Crystal record: Li2FeCr3O8 (Cc)

The starting structure is Materials Project mp-775335.

VASP relaxed the atoms and the lattice in PBE+U, with PBE PAW potentials (Li_sv, O, Cr_pv, Fe_pv), a 520 eV cutoff, Gaussian smearing of 0.05 eV, U = 3.7 eV on Cr d, U = 5.3 eV on Fe d and 5×5×3 k-points along the computed cell's own vectors. r2SCAN was run once at that geometry, with no U, from the same starting spins. Its potential for Cr has the 3p shell in the core. The spins are collinear and spin–orbit coupling is left out, so no moment has an orbital part. An atom's moment is the part within a sphere round it, so the atoms' moments needn't add up to the cell's. In a test, such moments on V to Ni lay typically 0.2 to 0.4 μB from measured ordered moments. In a test, a search of spin orders like the one below ended with antiparallel spins for three in four known antiferromagnets, and with parallel ones for seven in eight ferromagnets.

Computing times, on virtual CPUs of a shared server
Method | k-points | Work | Runs | Total CPU time
PBE+U (VASP) | 5×5×3 | 1 cell of 28 atoms, relaxed | 12 | 18 h
r2SCAN (VASP) | 5×5×3 | 1 cell of 28 atoms, fixed geometry | 1 | 2 h
A total includes any relaxation, mostly from another method's geometry, and further runs for band edges, spin states, other properties or references, whose cells and meshes can differ.

The PBE+U formation energy is against the pure elements, each relaxed by the same method but with no U on Cr or Fe. It includes the fitted corrections of Wang et al. (2021) that the Materials Project uses: −0.687 eV for each O, −1.999 eV for each Cr and −2.256 eV for each Fe. In a test on known compounds, such values lay typically 0.05 eV per atom from measured enthalpies, and over 0.18 in one case of ten. It doesn't show whether the crystal is stable against other compounds.

Net spin moment of the 28-atom cell: PBE+U gives 4.00 μB, r2SCAN gives 4.00 μB
Formation energy: PBE+U gives −2.123 eV/atom
Volume: PBE+U gives 10.15 Å³ per atom

In PBE+U the state given has antiparallel spins that don't cancel, and a gap at the computed k-points. Its spins started with sizes of 4 μB on Cr and 5 μB on Fe. The crystal was first relaxed from a start with parallel spins, and two other patterns of signs were then tried at that geometry. The lower lay 10 meV per atom of Cr or Fe below the first state, so it was relaxed in its turn and is the one given. The first had parallel spins, with a net moment of 24.00 μB for this cell. So small a difference leaves the true order open. The relaxation kept the symmetry of the atoms and their starting spins. Any distortions of under 0.02 Å were then averaged out.

The crystal is monoclinic, Cc (No. 9), with a = 5.869 Å, b = 10.160 Å, c = 9.534 Å, β = 90.7°. These and the sites are of the conventional cell, and the computed one has 28 atoms.

Element | Site | Position | Spin moment in PBE+U (μB) | Spin moment in r2SCAN (μB)
Li | 4a | 0.0055, 0.6641, 0.1034 | 0.00 | 0.00
Li | 4a | 0.4968, 0.4995, 0.0031 | 0.00 | 0.00
O | 4a | 0.2558, 0.5821, 0.3925 | −0.13 | −0.15
O | 4a | 0.0094, 0.4792, 0.1634 | −0.15 | −0.16
O | 4a | 0.0049, 0.3324, 0.3964 | 0.00 | 0.01
O | 4a | 0.4965, 0.5001, 0.1869 | 0.00 | 0.00
O | 4a | 0.2366, 0.0863, 0.3976 | −0.15 | −0.17
O | 4a | 0.2230, 0.2573, 0.1688 | −0.16 | −0.16
O | 4a | 0.2835, 0.2460, 0.6653 | −0.16 | −0.17
O | 4a | 0.4898, 0.3386, 0.3962 | −0.15 | −0.18
Cr | 4a | 0.2477, 0.4149, 0.2870 | 2.15 | 2.23
Cr | 4a | 0.2551, 0.0852, 0.7853 | 2.91 | 2.68
Cr | 4a | 0.0009, 0.1679, 0.2878 | 2.14 | 2.20
Fe | 4a | 0.4946, 0.1693, 0.5126 | −4.29 | −4.10